Trigonal IrRuNiAl3 from first principles

This crystal was derived from IrCoNiAl3 (P3m1; itself made from NiAl by substitution) by replacing Co by Ru.

Structure relaxed by PBEsol in the program VASP. Relaxed separately: the machine-learned potential MACE-MPA-0.

Computing times, on virtual CPUs of a shared server
Method | k-points | One run
PBEsol (VASP) | 11×11×8 | 66 s on 1 CPU
MACE-MPA-0 | n/a | under 1 s on 1 CPU
One run is the wall time to compute the 6-atom cell from scratch, at fixed geometry with those k-points, plus any analysis of its bands, orbitals and charges, which differs between methods.

The properties listed below are for a state with no moment on Ni. The plasma energy is the unscreened one, from the bands' slopes on the Fermi surface, which was sampled on a fine grid of its own, and not on the k-mesh. It is not the plasmon's energy, which is shifted by transitions between bands. Among metals that have been measured, Drude fits to optical data mostly come within 10% of such values for simple and noble metals. They are up to about 40% lower for transition metals and their compounds, and lower still for strongly correlated ones. The mean over directions is a root mean square. Spin-orbit coupling can matter with Ir: in tests on metals with 5d elements, it lowered the plasma energy by 5% typically and 17% at most. The product ρλ of resistivity and mean free path follows from the Fermi surface alone, which was sampled on a fine grid of its own, and not on the k-mesh. It assumes one mean free path λ for all electrons, and gives neither ρ nor λ by itself. The smaller it is, the less resistivity a thin film's or wire's surfaces add. As a guide to real films it is rough: among metals that have been measured, fits to resistivity against thickness match it for some, and are larger for most, at times tenfold. The mean over directions is a harmonic one. Spin-orbit coupling can matter with Ir: in tests on W and Pt, it raised ρλ by 10 to 25%.

Method | Formation energy (eV/atom) | Volume per atom (Å³) | Drude plasma energy (mean over directions), in eV | Resistivity times mean free path, ρλ (mean over directions), in 10⁻¹⁶ Ω m²
PBEsol | −0.777 | 12.80 | 4.65 | 13.3
MACE-MPA-0 | −0.772 | 13.19 | n/a | n/a

It has no band gap in PBEsol.

At 0 K, MACE-MPA-0 finds no imaginary vibration in a supercell of 48 atoms.

The crystal is trigonal (P3m1). Its primitive cell in POSCAR format:
IrRuNiAl3
1.0
4.17 0 0
-2.085 3.6113 0
0 0 5.0998
Al Ru Ni Ir
3 1 1 1
Direct
0.6667 0.3333 0.8295
0 0 0.498
0.3333 0.6667 0.1717
0.3333 0.6667 0.6642
0.6667 0.3333 0.3322
0 0 0.0043